Relaxed structures: RuCu3O6

In RuCu3O6, one Ru atom in 4 (site 1 of 2) was replaced by Mn, Rh or Ir. All runs used one cell of 40 atoms, in which the atoms and the lattice relaxed.

RuCu3O6 (R-3), spin-polarized, relaxed in r2SCAN:
{"group": "R-3", "cell": {"a": 8.737, "c": 9.132}, "sites": [["Cu", "18f", 0.0325, 0.742, 0.2], ["O", "18f", 0.0114, 0.1971, 0.612], ["O", "18f", 0.0238, 0.1887, 0.1284], ["Ru", "3a", 0, 0, 0], ["Ru", "3b", 0, 0, 0.5]]}

RuCu3O6 (R-3), spin-polarized, relaxed in PBEsol (doubtful):
{"group": "R-3", "cell": {"a": 8.7, "c": 9.115}, "sites": [["Cu", "18f", 0.0309, 0.7409, 0.202], ["O", "18f", 0.0122, 0.1964, 0.6112], ["O", "18f", 0.0239, 0.1871, 0.1288], ["Ru", "3a", 0, 0, 0], ["Ru", "3b", 0, 0, 0.5]]}

Mn substituting for Ru (site 1 of 2) in RuCu3O6 (R-3), 1 in 4, spin-polarized, relaxed in r2SCAN:
{"group": "R-3", "cell": {"a": 8.658, "c": 18.324}, "sites": [["Cu", "18f", 0.0277, 0.747, 0.902], ["Cu", "18f", 0.0322, 0.7401, 0.3998], ["Mn", "3a", 0, 0, 0], ["O", "18f", 0.0079, 0.1959, 0.1953], ["O", "18f", 0.0138, 0.1996, 0.6928], ["O", "18f", 0.0162, 0.1816, 0.9368], ["O", "18f", 0.0249, 0.1902, 0.4358], ["Ru", "3b", 0, 0, 0.5], ["Ru", "6c", 0, 0, 0.2516]]}

Mn substituting for Ru (site 1 of 2) in RuCu3O6 (R-3), 1 in 4, spin-polarized, relaxed in PBEsol:
{"group": "R-3", "cell": {"a": 8.616, "c": 18.349}, "sites": [["Cu", "18f", 0.0264, 0.747, 0.9014], ["Cu", "18f", 0.0308, 0.741, 0.3991], ["Mn", "3a", 0, 0, 0], ["O", "18f", 0.0076, 0.1948, 0.1951], ["O", "18f", 0.0137, 0.1984, 0.6942], ["O", "18f", 0.016, 0.1805, 0.9371], ["O", "18f", 0.0226, 0.1877, 0.4354], ["Ru", "3b", 0, 0, 0.5], ["Ru", "6c", 0, 0, 0.2504]]}

Rh substituting for Ru (site 1 of 2) in RuCu3O6 (R-3), 1 in 4, spin-polarized, relaxed in r2SCAN (doubtful):
{"group": "R-3", "cell": {"a": 8.701, "c": 18.251}, "sites": [["Cu", "18f", 0.0307, 0.7435, 0.9006], ["Cu", "18f", 0.0326, 0.7423, 0.3995], ["O", "18f", 0.0147, 0.1989, 0.6947], ["O", "18f", 0.0176, 0.1998, 0.193], ["O", "18f", 0.0208, 0.1874, 0.4349], ["O", "18f", 0.0224, 0.189, 0.933], ["Rh", "3a", 0, 0, 0], ["Ru", "3b", 0, 0, 0.5], ["Ru", "6c", 0, 0, 0.248]]}

Rh substituting for Ru (site 1 of 2) in RuCu3O6 (R-3), 1 in 4, spin-polarized, relaxed in PBEsol (doubtful):
{"group": "R-3", "cell": {"a": 8.658, "c": 18.341}, "sites": [["Cu", "18f", 0.0288, 0.7441, 0.8998], ["Cu", "18f", 0.0323, 0.7427, 0.3991], ["O", "18f", 0.0117, 0.1973, 0.6946], ["O", "18f", 0.0129, 0.1971, 0.1948], ["O", "18f", 0.0191, 0.1865, 0.9331], ["O", "18f", 0.0211, 0.1862, 0.4352], ["Rh", "3a", 0, 0, 0], ["Ru", "3b", 0, 0, 0.5], ["Ru", "6c", 0, 0, 0.2502]]}

Ir substituting for Ru (site 1 of 2) in RuCu3O6 (R-3), 1 in 4, spin-polarized, relaxed in r2SCAN (doubtful):
{"group": "R-3", "cell": {"a": 8.745, "c": 18.232}, "sites": [["Cu", "18f", 0.032, 0.742, 0.3991], ["Cu", "18f", 0.0325, 0.7397, 0.8993], ["Ir", "3a", 0, 0, 0], ["O", "18f", 0.0127, 0.1965, 0.6951], ["O", "18f", 0.0156, 0.1991, 0.1931], ["O", "18f", 0.0222, 0.1872, 0.4354], ["O", "18f", 0.0264, 0.1892, 0.9352], ["Ru", "3b", 0, 0, 0.5], ["Ru", "6c", 0, 0, 0.248]]}

Ir substituting for Ru (site 1 of 2) in RuCu3O6 (R-3), 1 in 4, spin-polarized, relaxed in PBEsol (doubtful):
{"group": "R-3", "cell": {"a": 8.702, "c": 18.283}, "sites": [["Cu", "18f", 0.031, 0.7399, 0.8984], ["Cu", "18f", 0.0314, 0.7414, 0.3987], ["Ir", "3a", 0, 0, 0], ["O", "18f", 0.0109, 0.196, 0.6947], ["O", "18f", 0.0115, 0.1969, 0.1947], ["O", "18f", 0.0238, 0.1872, 0.9347], ["O", "18f", 0.0239, 0.1867, 0.4356], ["Ru", "3b", 0, 0, 0.5], ["Ru", "6c", 0, 0, 0.2499]]}
